Trigonal Mo2CoNiSi2 from first principles

The starting structure is that of NiSi2 (Fm-3m), with 1/2 of the Si replaced by Mo and 1/2 of the Ni replaced by Co in one ordered arrangement.

Method
We optimised the atoms and lattice with plane-wave r2SCAN in our DFT code, keeping the symmetry. We then ran the hybrid HSE06 (our DFT code) on the result. For comparison we relaxed it with PBEsol (our DFT code) and the machine-learned potential PET-OMat-S.

Computing times, on virtual CPUs of a shared AMD EPYC server
Method | k-points | One run
r2SCAN (our DFT code) | 11×11×11 | 1.7 min on 1 CPU
r2SCAN (VASP) | 11×11×11 | not given
PBEsol (our DFT code) | 11×11×11 | 64 s on 1 CPU
r2SCAN+rVV10 (our DFT code) | 11×11×11 | 76 s on 1 CPU
HSE06 (our DFT code) | 10×10×10 | 2.5 min on 8 CPUs
HSE12s (our DFT code) | 10×10×10 | 2.6 min on 8 CPUs
PET-OMat-S | n/a | under 1 s on 1 CPU
One run is the wall time to compute the 6-atom cell from scratch, at fixed geometry with those k-points, plus any analysis of its bands, orbitals and charges, which differs between methods.

The properties listed below are for a state with no moment on Co or Ni. HSE06 tends to make a metal's bands too wide and its moments too large, so a GGA is often nearer to measurement. The density of states is a broadened average over interpolated bands, and can be 20% or more from the value at the Fermi level itself.

Structure
The crystal is trigonal (R3m). Its primitive cell in extended XYZ format, in Å:
6
Lattice="-3.8712 0 0 1.9356 -3.3526 0 1.9356 1.1175 6.5137" pbc="T T T"
Si 1.936 -1.118 5.735
Si 0 0 2.378
Co 1.936 -1.118 3.363
Ni 0 -2.235 6.391
Mo 0 -2.235 4.026
Mo -1.936 -1.118 0.905

Properties
Property | Method and value
Formation energy (eV/atom) | r2SCAN gives −0.059, PBEsol gives −0.133, PET-OMat-S gives −0.081
Volume per atom (Å³) | r2SCAN gives 14.09, PBEsol gives 13.93, PET-OMat-S gives 14.36
Bulk modulus (GPa) | PBEsol gives 216, PET-OMat-S gives 178
Density of states at E_F (states/eV per atom) | r2SCAN gives 0.94, HSE06 gives 0.57, PBEsol gives 1.02
Shear modulus (GPa) | PBEsol gives 67, PET-OMat-S gives 46
Debye temperature from elasticity (K) | PBEsol gives 422, PET-OMat-S gives 353

It has no band gap in r2SCAN, and the states at the Fermi level are mainly Mo d. It has none in HSE06 or HSE12s either.

Stability
At 0 K, PBEsol finds no imaginary vibration at the zone centre.